Relaxed structures: InAl2As3

In InAl2As3, one In atom in 4 (site 2 of 2) was replaced by Ga, Ge or Cd. All runs used one cell of 24 atoms, in which the atoms and the lattice relaxed.

Ga substituting for In (site 2 of 2) in InAl2As3 (P1), 1 in 4, relaxed in r2SCAN (VASP):
24
Lattice="2.3609 -4.0883 -6.6774 -2.3604 -4.0879 6.6773 -10.6168 2.0446 0.0022" pbc="T T T"
In -5.86 -2.041 -3.357
Al -2.364 -4.103 -3.332
As -3.415 -2.05 -2.465
As -6.997 -4.175 -2.415
As -0.097 -4.099 -2.425
Al -3.563 -6.132 -0.021
Al -7.059 -4.09 0.03
Al -10.616 -2.045 0.01
Al -3.539 -2.046 0.005
Al -7.059 0.003 0.03
As -8.278 -6.131 0.706
As -1.195 -6.13 0.717
As -1.176 -2.046 0.735
As -4.713 -4.089 0.846
As -8.257 -2.044 0.831
As -4.707 -0.001 0.853
In -1.204 -6.114 3.332
Al -4.76 -4.077 3.331
Ga -8.215 -2.043 3.335
In -11.786 -0.014 3.344
As -2.513 -4.074 4.231
As -5.902 -2.042 4.165
As -9.377 -3.997 4.255
Al -2.39 -4.086 6.653

Ga substituting for In (site 2 of 2) in InAl2As3 (P1), 1 in 4, relaxed in PBEsol (VASP):
24
Lattice="2.3604 -4.089 -6.6742 -2.36 -4.0884 6.674 -10.6119 2.045 0.0033" pbc="T T T"
In -5.857 -2.041 -3.355
Al -2.364 -4.106 -3.332
As -3.414 -2.051 -2.464
As -6.993 -4.175 -2.418
As -0.092 -4.1 -2.426
Al -3.562 -6.134 -0.022
Al -7.056 -4.089 0.032
Al -10.609 -2.045 0.014
Al -3.539 -2.046 0.006
Al -7.055 0.001 0.03
As -8.271 -6.132 0.709
As -1.195 -6.13 0.72
As -1.177 -2.047 0.739
As -4.709 -4.09 0.844
As -8.252 -2.044 0.836
As -4.704 -0.001 0.851
In -1.206 -6.114 3.33
Al -4.76 -4.076 3.328
Ga -8.216 -2.044 3.332
In -11.779 -0.014 3.345
As -2.509 -4.073 4.229
As -9.376 -3.999 4.248
As -5.905 -2.042 4.161
Al -2.388 -4.087 6.656

Ge substituting for In (site 2 of 2) in InAl2As3 (P1), 1 in 4, relaxed in r2SCAN (VASP):
24
Lattice="2.3772 -4.0907 -6.7577 -2.376 -4.075 6.7483 -10.6079 2.0429 0.0331" pbc="T T T"
Al -2.373 -4.098 -3.374
In -5.847 -2.031 -3.365
As -0.103 -4.093 -2.49
As -3.407 -2.053 -2.459
As -6.998 -4.146 -2.366
Al 0.006 -4.09 -0.053
Al -3.562 -6.127 0
Al -3.53 -2.05 0.025
Al -7.044 0.006 0.043
Al -7.043 -4.099 0.059
As -1.185 -6.118 0.72
As -8.229 -2.051 0.726
As -1.16 -2.057 0.747
As -8.267 -6.131 0.757
As -4.704 -4.088 0.89
As -4.704 -0.007 0.883
In -1.214 -6.089 3.348
Ge -8.247 -2.011 3.337
Al -4.771 -4.072 3.388
In -11.787 -0.011 3.402
As -2.522 -4.059 4.292
As -5.903 -2.037 4.259
As -9.389 -3.983 4.356
Al -2.4 -4.076 6.727

Ge substituting for In (site 2 of 2) in InAl2As3 (P1), 1 in 4, relaxed in PBEsol (VASP):
24
Lattice="2.3823 -4.1074 -6.7602 -2.3812 -4.0585 6.7306 -10.6021 2.0429 0.0483" pbc="T T T"
Al -2.365 -4.108 -3.376
In -5.836 -2.02 -3.368
As -0.089 -4.089 -2.489
As -3.403 -2.065 -2.457
As -6.996 -4.128 -2.361
Al -3.569 -6.135 -0.021
Al 0.004 -4.096 -0.05
Al -3.525 -2.061 0.024
Al -7.032 -0.002 0.046
Al -0.023 -0.009 -0.021
Al -7.034 -4.116 0.071
As -8.26 -6.148 0.745
As -1.192 -6.126 0.699
As -1.158 -2.062 0.749
As -8.223 -2.067 0.767
As -4.695 -4.098 0.879
As -4.695 -0.019 0.885
In -1.225 -6.066 3.32
Ge -8.251 -1.968 3.341
Al -4.78 -4.066 3.368
In -11.786 0.011 3.41
As -5.916 -2.031 4.241
As -9.388 -3.954 4.326
As -2.526 -4.038 4.272

Cd substituting for In (site 2 of 2) in InAl2As3 (P1), 1 in 4, relaxed in r2SCAN (VASP):
24
Lattice="2.4023 -4.0644 -6.7528 -2.4 -4.0596 6.7507 -10.7435 2.0341 0.0225" pbc="T T T"
In 1.19 -6.089 -3.378
Al -2.399 -4.08 -3.37
In -5.907 -2.031 -3.384
In -9.532 -0.001 -3.355
As -0.139 -4.054 -2.472
As -3.461 -2.032 -2.474
As -7.158 -4.092 -2.391
As -7.143 0.034 -2.386
Al -3.579 -6.092 0.005
Al -0.014 -4.062 -0.029
Al -7.15 -4.043 0.043
Al -3.592 -2.031 0.016
Al -7.151 -0.012 0.046
As -8.38 -6.091 0.74
As -8.395 -2.028 0.707
As -1.209 -2.033 0.749
As -1.201 -6.091 0.755
As -4.78 -4.063 0.877
As -4.782 0.002 0.874
Cd -8.241 -2.021 3.301
Al -4.788 -4.044 3.388
As -2.524 -4.07 4.288
As -5.849 -2.031 4.293
Al -2.424 -4.059 6.733

Cd substituting for In (site 2 of 2) in InAl2As3 (P1), 1 in 4, relaxed in PBEsol (VASP):
24
Lattice="2.404 -4.0588 -6.7483 -2.4017 -4.0536 6.7459 -10.7374 2.0312 0.0274" pbc="T T T"
In 1.194 -6.08 -3.373
Al -2.397 -4.075 -3.37
In -5.909 -2.029 -3.375
In -9.517 -0.002 -3.343
As -0.133 -4.048 -2.471
As -3.464 -2.03 -2.472
As -7.147 -4.1 -2.395
As -7.127 0.05 -2.39
Al -3.579 -6.083 0.009
Al -0.014 -4.056 -0.025
Al -7.146 -4.037 0.044
Al -3.593 -2.029 0.017
Al -7.146 -0.012 0.047
As -8.375 -6.082 0.748
As -8.391 -2.025 0.717
As -1.204 -6.082 0.762
As -1.212 -2.03 0.755
As -4.78 -4.058 0.877
As -4.782 0.002 0.875
Cd -8.231 -2.015 3.292
Al -4.79 -4.038 3.384
As -2.522 -4.065 4.284
As -5.858 -2.028 4.291
Al -2.425 -4.053 6.732
